Magnetic moments of Co2Pd5Zn2Ga (C2/m)

The starting structure is that of Pd7Ga3 (C2/m), with the Pd on one of its sites replaced by Co, and the Ga on one of its sites replaced by Zn.

Method
VASP relaxed the atoms and the lattice in PBE, with PBE PAW potentials (Co, Zn, Ga_d, Pd), a 520 eV cutoff, Gaussian smearing of 0.1 eV and 7×7×3 k-points along the computed cell's own vectors. The spins are collinear and spin–orbit coupling is left out, so no moment has an orbital part. An atom's moment is the part within a sphere round it, so the atoms' moments needn't add up to the cell's. In a test, such moments on V to Ni lay typically 0.2 to 0.4 μB from measured ordered moments. In a test, a search of spin orders like the one below ended with antiparallel spins for three in four known antiferromagnets, and with parallel ones for seven in eight ferromagnets.

Computing times, on virtual CPUs of a shared Intel Xeon server
Method | k-points | Work | Runs | Total CPU time
PBE (VASP) | 7×7×3 | 1 cell of 20 atoms, relaxed | 11 | 15 h
A total includes any relaxation, mostly from another method's geometry, and further runs for band edges, spin states, other properties or references, whose cells and meshes can differ.

The PBE formation energy is against the pure elements, each relaxed by the same method, and has no fitted corrections. In a test on known compounds, such values lay typically 0.05 eV per atom from measured enthalpies, and over 0.18 in one case of ten. It doesn't show whether the crystal is stable against other compounds.

Results
Property | Method and value
Net spin moment of the 20-atom cell | PBE gives 0.00 μB
Formation energy | PBE gives −0.250 eV/atom
Volume | PBE gives 14.20 Å³ per atom

In PBE the state given has antiparallel spins that cancel, and no gap or one of under 0.1 eV. Its spins started with sizes of 2.5 μB on Co. The cell was doubled to hold this order. The crystal was first relaxed from a start with parallel spins, and two other patterns of signs were then tried at that geometry. The lower lay 2 meV per atom of Co below the first state, so it was relaxed in its turn and is the one given. The first had parallel spins, with a net moment of 7.02 μB for this cell. So small a difference leaves the true order open. The relaxation kept the symmetry of the atoms and their starting spins. Any distortions of under 0.02 Å were then averaged out.

Structure
The crystal is monoclinic (C2/m). Its 20-atom cell in extended XYZ format, in Å:
20
Lattice="0 -4.0641 0 -6.7408 2.0321 -0.2179 2.4885 0 -10.2892" pbc="T T T"
Co 0.193 -2.032 -7.012
Co -3.201 0 -8.64
Co -1.051 -2.032 -1.867
Co -4.446 0 -3.496
Zn -2.424 -2.032 -7.116
Zn -0.584 0 -8.536
Zn -3.668 -2.032 -1.971
Zn -1.829 0 -3.391
Ga 0 0 0
Ga 1.244 0 -5.145
Pd 1.866 0 -7.717
Pd -1.754 -2.032 -9.661
Pd -1.254 0 -5.991
Pd 1.104 -2.032 -9.504
Pd -4.112 0 -6.148
Pd 0.622 0 -2.572
Pd -2.998 -2.032 -4.517
Pd -2.498 0 -0.846
Pd -0.141 -2.032 -4.359
Pd -5.356 0 -1.003

Spin moments in μB, in the same order of atoms:
PBE: 1.74 1.74 −1.74 −1.74 −0.02 −0.02 0.02 0.02 0.00 0.00 0.07 0.05 0.05 0.04 0.04 −0.07 −0.05 −0.05 −0.04 −0.04